Relaxed structures: Zn3S2Te

In Zn3S2Te, every Zn atom was replaced by Cd or Hg. Each began in the structure of Zn3S2Te, and the atoms and the lattice relaxed within its symmetry.

Zn3S2Te (P63mc), relaxed in PBEsol (our DFT code):
{"group": "P6_3mc", "cell": {"a": 3.954, "c": 19.451}, "sites": [["S", "2b", "1/3", "2/3", 0.298], ["S", "2b", "1/3", "2/3", 0.9528], ["Te", "2a", 0, 0, 0.123], ["Zn", "2a", 0, 0, 0.4882], ["Zn", "2b", "1/3", "2/3", 0.1799], ["Zn", "2b", "1/3", "2/3", 0.8331]]}

Zn3S2Te (P63mc), relaxed in PBEsol+D3(BJ) (SIESTA):
{"group": "P6_3mc", "cell": {"a": 3.945, "c": 19.482}, "sites": [["S", "2b", "1/3", "2/3", 0.2989], ["S", "2b", "1/3", "2/3", 0.9526], ["Te", "2a", 0, 0, 0.1223], ["Zn", "2a", 0, 0, 0.4873], ["Zn", "2b", "1/3", "2/3", 0.1809], ["Zn", "2b", "1/3", "2/3", 0.833]]}

Cd3S2Te (P63mc), relaxed in PBEsol+D3(BJ) (SIESTA):
{"group": "P6_3mc", "cell": {"a": 4.242, "c": 20.942}, "sites": [["Cd", "2a", 0, 0, 0.4879], ["Cd", "2b", "1/3", "2/3", 0.18], ["Cd", "2b", "1/3", "2/3", 0.833], ["S", "2b", "1/3", "2/3", 0.2991], ["S", "2b", "1/3", "2/3", 0.9534], ["Te", "2a", 0, 0, 0.1216]]}

Hg3S2Te (P63mc), relaxed in PBEsol (our DFT code):
{"group": "P6_3mc", "cell": {"a": 4.295, "c": 21.209}, "sites": [["Hg", "2a", 0, 0, 0.4895], ["Hg", "2b", "1/3", "2/3", 0.1793], ["Hg", "2b", "1/3", "2/3", 0.833], ["S", "2b", "1/3", "2/3", 0.2976], ["S", "2b", "1/3", "2/3", 0.9535], ["Te", "2a", 0, 0, 0.1222]]}

Hg3S2Te (P63mc), relaxed in PBEsol+D3(BJ) (SIESTA):
{"group": "P6_3mc", "cell": {"a": 4.284, "c": 21.14}, "sites": [["Hg", "2a", 0, 0, 0.488], ["Hg", "2b", "1/3", "2/3", 0.1802], ["Hg", "2b", "1/3", "2/3", 0.833], ["S", "2b", "1/3", "2/3", 0.2987], ["S", "2b", "1/3", "2/3", 0.9536], ["Te", "2a", 0, 0, 0.1215]]}
